Relaxed structures: CoCuAl2

Films of CoCuAl2 with (110) faces were cut to different thicknesses. Each has the bulk's composition, and bare surfaces. The in-plane lattice was held at the bulk's, and all atoms relaxed.

CoCuAl2 (Fm-3m), relaxed in r2SCAN+rVV10:
{"group": "Fm-3m", "cell": {"a": 5.765}, "sites": [["Al", "8c", 0.25, 0.25, 0.25], ["Co", "4a", 0, 0, 0], ["Cu", "4b", 0, 0, 0.5]]}

The (110) surface of CoCuAl2 (Fm-3m), 4.1 Å film, relaxed in r2SCAN:
8
Lattice="4.0854 0 0 0 5.7776 0 0 0 15.0411" pbc="T T F"
Cu 2.043 0 6.495
Al 0 1.483 6.483
Al 0 4.294 6.483
Co 2.043 2.889 6.592
Co 0 0 8.449
Cu 0 2.889 8.546
Al 2.043 1.405 8.558
Al 2.043 4.372 8.558

The (110) surface of CoCuAl2 (Fm-3m), 4.1 Å film, relaxed in PBEsol:
8
Lattice="4.083 0 0 0 5.7742 0 0 0 15.0411" pbc="T T F"
Al 0 1.517 6.382
Al 0 4.257 6.382
Cu 2.042 0 6.528
Co 2.042 2.887 6.751
Co 0 0 8.29
Cu 0 2.887 8.513
Al 2.042 1.37 8.66
Al 2.042 4.404 8.66

The (110) surface of CoCuAl2 (Fm-3m), 4.1 Å film, relaxed in r2SCAN+rVV10:
8
Lattice="4.0765 0 0 0 5.765 0 0 0 15.0411" pbc="T T F"
Cu 2.038 0 6.503
Al 0 1.481 6.474
Al 0 4.284 6.474
Co 2.038 2.882 6.6
Co 0 0 8.441
Cu 0 2.882 8.538
Al 2.038 1.401 8.567
Al 2.038 4.364 8.567

The (110) surface of CoCuAl2 (Fm-3m), 6.1 Å film, relaxed in r2SCAN:
12
Lattice="4.0854 0 0 0 5.7776 0 0 0 17.0822" pbc="T T F"
Al 0 1.496 6.416
Al 0 4.282 6.416
Cu 2.043 0 6.529
Co 2.043 2.889 6.635
Co 0 0 8.541
Al 2.043 1.434 8.541
Cu 0 2.889 8.541
Al 2.043 4.343 8.541
Co 2.043 2.889 10.447
Cu 2.043 0 10.553
Al 0 1.496 10.666
Al 0 4.282 10.666

The (110) surface of CoCuAl2 (Fm-3m), 6.1 Å film, relaxed in PBEsol:
12
Lattice="4.083 0 0 0 5.7742 0 0 0 17.0822" pbc="T T F"
Al 0 1.494 6.414
Al 0 4.281 6.414
Cu 2.042 0 6.525
Co 2.042 2.887 6.643
Co 0 0 8.541
Al 2.042 1.428 8.541
Cu 0 2.887 8.541
Al 2.042 4.346 8.541
Co 2.042 2.887 10.439
Cu 2.042 0 10.557
Al 0 1.494 10.668
Al 0 4.281 10.668

The (110) surface of CoCuAl2 (Fm-3m), 6.1 Å film, relaxed in r2SCAN+rVV10:
12
Lattice="4.0765 0 0 0 5.765 0 0 0 17.0822" pbc="T T F"
Al 0 1.492 6.413
Al 0 4.273 6.413
Cu 2.038 0 6.535
Co 2.038 2.882 6.639
Co 0 0 8.541
Al 2.038 1.431 8.541
Cu 0 2.882 8.541
Al 2.038 4.334 8.541
Co 2.038 2.882 10.443
Cu 2.038 0 10.547
Al 0 1.492 10.669
Al 0 4.273 10.669

The (110) surface of CoCuAl2 (Fm-3m), 8.2 Å film, relaxed in r2SCAN:
16
Lattice="4.0854 0 0 0 5.7776 0 0 0 19.1232" pbc="T T F"
Al 0 1.494 6.423
Al 0 4.284 6.423
Cu 2.043 0 6.521
Co 2.043 2.889 6.631
Al 2.043 1.442 8.526
Al 2.043 4.335 8.526
Co 0 0 8.559
Cu 0 2.889 8.565
Cu 2.043 0 10.558
Al 0 1.447 10.597
Co 2.043 2.889 10.564
Al 0 4.331 10.597
Co 0 0 12.492
Cu 0 2.889 12.602
Al 2.043 1.395 12.7
Al 2.043 4.382 12.7

The (110) surface of CoCuAl2 (Fm-3m), 8.2 Å film, relaxed in PBEsol:
16
Lattice="4.083 0 0 0 5.7742 0 0 0 19.1232" pbc="T T F"
Al 0 1.491 6.418
Al 0 4.283 6.418
Cu 2.042 0 6.52
Co 2.042 2.887 6.639
Al 2.042 1.439 8.531
Al 2.042 4.335 8.531
Co 0 0 8.56
Cu 0 2.887 8.558
Cu 2.042 0 10.565
Al 0 1.448 10.593
Co 2.042 2.887 10.563
Al 0 4.326 10.593
Co 0 0 12.484
Cu 0 2.887 12.603
Al 2.042 1.396 12.705
Al 2.042 4.378 12.705

The (110) surface of CoCuAl2 (Fm-3m), 8.2 Å film, relaxed in r2SCAN+rVV10:
16
Lattice="4.0765 0 0 0 5.765 0 0 0 19.1232" pbc="T T F"
Al 0 1.489 6.421
Al 0 4.276 6.421
Cu 2.038 0 6.531
Co 2.038 2.882 6.637
Al 2.038 1.439 8.531
Al 2.038 4.326 8.531
Co 0 0 8.56
Cu 0 2.882 8.563
Cu 2.038 0 10.56
Al 0 1.443 10.592
Co 2.038 2.882 10.564
Al 0 4.322 10.592
Co 0 0 12.487
Cu 0 2.882 12.593
Al 2.038 1.393 12.703
Al 2.038 4.372 12.703

The (110) surface of CoCuAl2 (Fm-3m), 10.2 Å film, relaxed in r2SCAN:
20
Lattice="4.0854 0 0 0 5.7776 0 0 0 21.1643" pbc="T T F"
Al 0 1.496 6.412
Al 0 4.281 6.412
Cu 2.043 0 6.522
Co 2.043 2.889 6.616
Co 0 0 8.55
Al 2.043 1.443 8.527
Al 2.043 4.335 8.527
Cu 0 2.889 8.552
Cu 2.043 0 10.582
Al 0 1.438 10.582
Co 2.043 2.889 10.582
Al 0 4.34 10.582
Co 0 0 12.615
Al 2.043 1.443 12.637
Cu 0 2.889 12.613
Al 2.043 4.335 12.637
Co 2.043 2.889 14.548
Cu 2.043 0 14.642
Al 0 1.496 14.753
Al 0 4.281 14.753

The (110) surface of CoCuAl2 (Fm-3m), 10.2 Å film, relaxed in PBEsol:
20
Lattice="4.083 0 0 0 5.7742 0 0 0 21.1643" pbc="T T F"
Al 0 1.494 6.407
Al 0 4.281 6.407
Cu 2.042 0 6.521
Co 2.042 2.887 6.625
Al 2.042 1.44 8.53
Cu 0 2.887 8.547
Al 2.042 4.334 8.53
Co 0 0 8.553
Cu 2.042 0 10.582
Al 0 1.439 10.582
Co 2.042 2.887 10.582
Al 0 4.335 10.582
Co 0 0 12.611
Al 2.042 1.44 12.634
Cu 0 2.887 12.617
Al 2.042 4.334 12.634
Co 2.042 2.887 14.539
Cu 2.042 0 14.643
Al 0 1.494 14.758
Al 0 4.281 14.758

The (110) surface of CoCuAl2 (Fm-3m), 10.2 Å film, relaxed in r2SCAN+rVV10:
20
Lattice="4.0765 0 0 0 5.765 0 0 0 21.1643" pbc="T T F"
Al 0 1.492 6.412
Al 0 4.273 6.412
Cu 2.038 0 6.534
Co 2.038 2.882 6.624
Al 2.038 1.44 8.534
Al 2.038 4.325 8.534
Co 0 0 8.551
Cu 0 2.882 8.553
Cu 2.038 0 10.582
Al 0 1.435 10.582
Co 2.038 2.882 10.582
Al 0 4.33 10.582
Co 0 0 12.614
Al 2.038 1.44 12.631
Cu 0 2.882 12.611
Al 2.038 4.325 12.631
Co 2.038 2.882 14.54
Cu 2.038 0 14.63
Al 0 1.492 14.753
Al 0 4.273 14.753
